Relaxed structures: Cs2RbMg3H9

In Cs2RbMg3H9, every Mg atom was replaced by Ni or Zn. Each began in the structure of Cs2RbMg3H9, and the atoms and the lattice relaxed within its symmetry.

Cs2RbMg3H9 (R-3m), relaxed in vdW-DF2 (VASP):
{"group": "R-3m", "cell": {"a": 6.233, "c": 22.338}, "sites": [["Cs", "6c", 0, 0, 0.2125], ["H", "9e", 0, 0.5, 0], ["H", "18h", 0.0604, 0.5302, 0.2261], ["Mg", "3b", 0, 0, 0.5], ["Mg", "6c", 0, 0, 0.3787], ["Rb", "3a", 0, 0, 0]]}

Cs2RbMg3H9 (R-3m), relaxed in r2SCAN+rVV10 (our DFT code):
{"group": "R-3m", "cell": {"a": 6.102, "c": 22.058}, "sites": [["Cs", "6c", 0, 0, 0.2132], ["H", "9e", 0, 0.5, 0], ["H", "18h", 0.055, 0.5275, 0.2263], ["Mg", "3b", 0, 0, 0.5], ["Mg", "6c", 0, 0, 0.3784], ["Rb", "3a", 0, 0, 0]]}

Cs2RbMg3H9 (R-3m), relaxed in HSEsol (our DFT code):
{"group": "R-3m", "cell": {"a": 6.063, "c": 21.991}, "sites": [["Cs", "6c", 0, 0, 0.2139], ["H", "9e", 0, 0.5, 0], ["H", "18h", 0.0527, 0.5263, 0.2263], ["Mg", "3b", 0, 0, 0.5], ["Mg", "6c", 0, 0, 0.3785], ["Rb", "3a", 0, 0, 0]]}

Cs2RbNi3H9 (R-3m), unstable to distortion according to a learned potential, relaxed in PBEsol (our DFT code):
{"group": "R-3m", "cell": {"a": 5.786, "c": 19.402}, "sites": [["Cs", "6c", 0, 0, 0.2098], ["H", "9e", 0, 0.5, 0], ["H", "18h", 0.1075, 0.5538, 0.2282], ["Ni", "3b", 0, 0, 0.5], ["Ni", "6c", 0, 0, 0.3768], ["Rb", "3a", 0, 0, 0]]}

Cs2RbNi3H9 (R-3m), unstable to distortion according to a learned potential, relaxed in r2SCAN+rVV10 (our DFT code):
{"group": "R-3m", "cell": {"a": 5.823, "c": 19.5}, "sites": [["Cs", "6c", 0, 0, 0.2095], ["H", "9e", 0, 0.5, 0], ["H", "18h", 0.1076, 0.5538, 0.2276], ["Ni", "3b", 0, 0, 0.5], ["Ni", "6c", 0, 0, 0.3777], ["Rb", "3a", 0, 0, 0]]}

Cs2RbNi3H9 (R-3m), unstable to distortion according to a learned potential, relaxed in HSE06 (our DFT code):
{"group": "R-3m", "cell": {"a": 5.888, "c": 19.759}, "sites": [["Cs", "6c", 0, 0, 0.2108], ["H", "9e", 0, 0.5, 0], ["H", "18h", 0.1096, 0.2191, 0.5608], ["Ni", "3b", 0, 0, 0.5], ["Ni", "6c", 0, 0, 0.3783], ["Rb", "3a", 0, 0, 0]]}

Cs2RbZn3H9 (R-3m), unstable to distortion according to a learned potential, relaxed in PBEsol (our DFT code):
{"group": "R-3m", "cell": {"a": 5.908, "c": 20.495}, "sites": [["Cs", "6c", 0, 0, 0.2152], ["H", "9e", 0, 0.5, 0], ["H", "18h", 0.0571, 0.5285, 0.2257], ["Rb", "3a", 0, 0, 0], ["Zn", "3b", 0, 0, 0.5], ["Zn", "6c", 0, 0, 0.3806]]}

Cs2RbZn3H9 (R-3m), unstable to distortion according to a learned potential, relaxed in vdW-DF2 (VASP):
{"group": "R-3m", "cell": {"a": 6.163, "c": 21.4}, "sites": [["Cs", "6c", 0, 0, 0.214], ["H", "9e", 0, 0.5, 0], ["H", "18h", 0.0588, 0.5294, 0.2255], ["Rb", "3a", 0, 0, 0], ["Zn", "3b", 0, 0, 0.5], ["Zn", "6c", 0, 0, 0.3806]]}

Cs2RbZn3H9 (R-3m), unstable to distortion according to a learned potential, relaxed in r2SCAN+rVV10 (our DFT code):
{"group": "R-3m", "cell": {"a": 5.946, "c": 20.589}, "sites": [["Cs", "6c", 0, 0, 0.2144], ["H", "9e", 0, 0.5, 0], ["H", "18h", 0.0588, 0.5294, 0.2258], ["Rb", "3a", 0, 0, 0], ["Zn", "3b", 0, 0, 0.5], ["Zn", "6c", 0, 0, 0.3808]]}

Cs2RbZn3H9 (R-3m), unstable to distortion according to a learned potential, relaxed in HSE06 (our DFT code):
{"group": "R-3m", "cell": {"a": 6.02, "c": 20.934}, "sites": [["Cs", "6c", 0, 0, 0.215], ["H", "9e", 0, 0.5, 0], ["H", "18h", 0.0592, 0.5296, 0.2256], ["Rb", "3a", 0, 0, 0], ["Zn", "3b", 0, 0, 0.5], ["Zn", "6c", 0, 0, 0.3814]]}

Cs2RbZn3H9 (R-3m), unstable to distortion according to a learned potential, relaxed in HSEsol (our DFT code):
{"group": "R-3m", "cell": {"a": 5.918, "c": 20.597}, "sites": [["Cs", "6c", 0, 0, 0.2148], ["H", "9e", 0, 0.5, 0], ["H", "18h", 0.0564, 0.5282, 0.2257], ["Rb", "3a", 0, 0, 0], ["Zn", "3b", 0, 0, 0.5], ["Zn", "6c", 0, 0, 0.3809]]}
